Monoclinic MgMn2Cu13Sn11 from first principles

The starting structure is that of Cu5Sn4 (C2), with the Cu on one of its sites replaced by Mn, and the Sn on one of its sites replaced by Mg.

Method
VASP relaxed the atoms and the lattice in PBE, with PBE PAW potentials (Mg, Mn_pv, Cu, Sn_d), a 520 eV cutoff, Gaussian smearing of 0.1 eV and 4×4×3 k-points along the computed cell's own vectors. The spins are collinear and spin–orbit coupling is left out, so no moment has an orbital part. An atom's moment is the part within a sphere round it, so the atoms' moments needn't add up to the cell's. In a test, such moments on V to Ni lay typically 0.2 to 0.4 μB from measured ordered moments. In a test, a search of spin orders like the one below ended with antiparallel spins for three in four known antiferromagnets, and with parallel ones for seven in eight ferromagnets.

Computing times, on virtual CPUs of a shared server
Method | k-points | Work | Runs | Total CPU time
PBE (VASP) | 4×4×3 | 1 cell of 27 atoms, relaxed | 4 | 7.2 h
A total includes any relaxation, mostly from another method's geometry, and further runs for band edges, spin states, other properties or references, whose cells and meshes can differ.

The PBE formation energy is against the pure elements, each relaxed by the same method, and has no fitted corrections. In a test on known compounds, such values lay typically 0.05 eV per atom from measured enthalpies, and over 0.18 in one case of ten. It doesn't show whether the crystal is stable against other compounds.

Results
Net spin moment of the 27-atom cell: PBE gives 5.37 μB
Formation energy: PBE gives 0.003 eV/atom
Volume: PBE gives 18.03 Å³ per atom

In PBE the state given has parallel spins, and no gap or one of under 0.1 eV. Its spins started with sizes of 4 μB on Mn. The crystal was first relaxed from a start with parallel spins, and one other pattern of signs was then tried at that geometry. The first state is the one given. The other had antiparallel spins that cancel, and lay 38 meV per atom of Mn above it. An order that wasn't tried may lie lower. The relaxation kept the symmetry of the atoms and their starting spins. Any distortions of under 0.02 Å were then averaged out.

Structure
The crystal is monoclinic, C2 (No. 5), with a = 12.751 Å, b = 7.374 Å, c = 10.357 Å, β = 90.1°. These and the sites are of the conventional cell, and the computed one has 27 atoms.

Element | Site | Position | Spin moment in PBE (μB)
Mg | 2a | 0, 0.3154, 0 | 0.00
Mn | 4c | 0.0084, 0.0145, 0.6272 | 2.83
Cu | 2a | 0, 0.6659, 0 | −0.01
Cu | 4c | 0.4919, 0.4926, 0.1230 | 0.00
Cu | 4c | 0.3249, 0.3519, 0.2515 | 0.00
Cu | 4c | 0.3239, 0.0188, 0.6226 | 0.00
Cu | 4c | 0.1644, 0.5211, 0.1250 | 0.00
Cu | 4c | 0.3393, 0.0392, 0.1259 | 0.00
Cu | 4c | 0.3320, 0.0373, 0.3776 | 0.00
Sn | 2b | 0, 0.3460, 1/2 | −0.04
Sn | 4c | 0.1606, 0.2134, 0.7535 | −0.03
Sn | 4c | 0.1782, 0.8674, 0.0169 | 0.00
Sn | 4c | 0.3339, 0.3624, 0.5193 | −0.05
Sn | 4c | 0.0094, 0.6719, 0.2664 | −0.04
Sn | 4c | 0.1462, 0.1796, 0.2449 | −0.04